Relaxed structures: Sn2SSe

Biaxial strain was applied to Sn2SSe in the (11-20) plane. Positive strain is tensile. Indices refer to the conventional cell of the ordered crystal (R-3m). On the cubic axes of the simpler crystal in which S and Se aren't told apart, (11-20) is of the type {110}. The atoms and the rest of the lattice relaxed, so that the only stress is the imposed one.

Sn2SSe (R-3m), -0.5% biaxial strain in the (11-20) plane, relaxed in PBEsol (VASP):
{"group": "C2/m", "cell": {"a": 7.129, "b": 4.153, "c": 7.12, "beta": 109.49}, "sites": [["S", "2c", 0, 0, 0.5], ["Se", "2b", 0, 0.5, 0], ["Sn", "4i", 0.2467, 0.5, 0.7393]]}

Sn2SSe (R-3m), -1% biaxial strain in the (11-20) plane, relaxed in PBEsol (VASP):
{"group": "C2/m", "cell": {"a": 7.093, "b": 4.172, "c": 7.085, "beta": 109.49}, "sites": [["S", "2c", 0, 0, 0.5], ["Se", "2b", 0, 0.5, 0], ["Sn", "4i", 0.2467, 0.5, 0.7391]]}

Sn2SSe (R-3m), -1.5% biaxial strain in the (11-20) plane, relaxed in PBEsol (VASP):
{"group": "C2/m", "cell": {"a": 7.057, "b": 4.188, "c": 7.049, "beta": 109.49}, "sites": [["S", "2c", 0, 0, 0.5], ["Se", "2b", 0, 0.5, 0], ["Sn", "4i", 0.2468, 0.5, 0.739]]}

Sn2SSe (R-3m), -1.5% biaxial strain in the (11-20) plane, other dimensions held, relaxed in PBEsol (VASP):
{"group": "C2/m", "cell": {"a": 7.057, "b": 4.136, "c": 7.049, "beta": 109.49}, "sites": [["S", "2c", 0, 0, 0.5], ["Se", "2b", 0, 0.5, 0], ["Sn", "4i", 0.2465, 0.5, 0.739]]}
